Relaxed structures: Zn2STe

One point defect at a time was put into Zn2STe: S vacancy; H interstitial. The perfect cell has 36 atoms. Its lattice was held, and the atoms relaxed.

A neutral S vacancy in Zn2STe (P3m1), 36-atom cell, relaxed in PBEsol (GPAW):
35
Lattice="0 6.9824 6.635 -6.047 3.4912 -6.635 -6.047 -3.4912 6.635" pbc="T T T"
S -8.058 2.277 -4.171
S -4.036 2.277 -4.171
Te -8.075 4.654 -1.038
Te -4.019 4.654 -1.038
Te -6.047 1.152 -0.908
Te -6.047 8.127 -0.907
Te -10.174 1.195 -0.732
Te -1.92 1.195 -0.732
Zn -8.049 2.349 0.14
Zn -4.044 2.349 0.14
Zn -6.047 5.724 0.076
S -6.047 5.797 2.397
S -10.016 5.929 2.448
S -2.078 5.929 2.448
S -6.047 -1.132 2.521
S -8.066 2.328 2.47
S -4.028 2.328 2.47
Zn -10.239 1.165 2.906
Zn -1.855 1.165 2.906
Zn -8.037 4.633 3.11
Zn -4.056 4.633 3.11
Zn -6.047 8.101 3.103
Zn -6.047 1.169 3.293
Te -8.017 4.637 5.725
Te -4.077 4.637 5.725
Te -6.047 0.861 5.988
Zn -8.019 2.293 6.729
Zn -4.075 2.293 6.729
Zn -10.035 5.776 6.777
Zn -6.047 5.838 6.844
Zn -2.058 5.776 6.777
Zn -6.047 -1.537 7.67
Zn -6.047 1.819 9.888
Zn -8.067 4.735 9.864
Zn -4.027 4.735 9.864
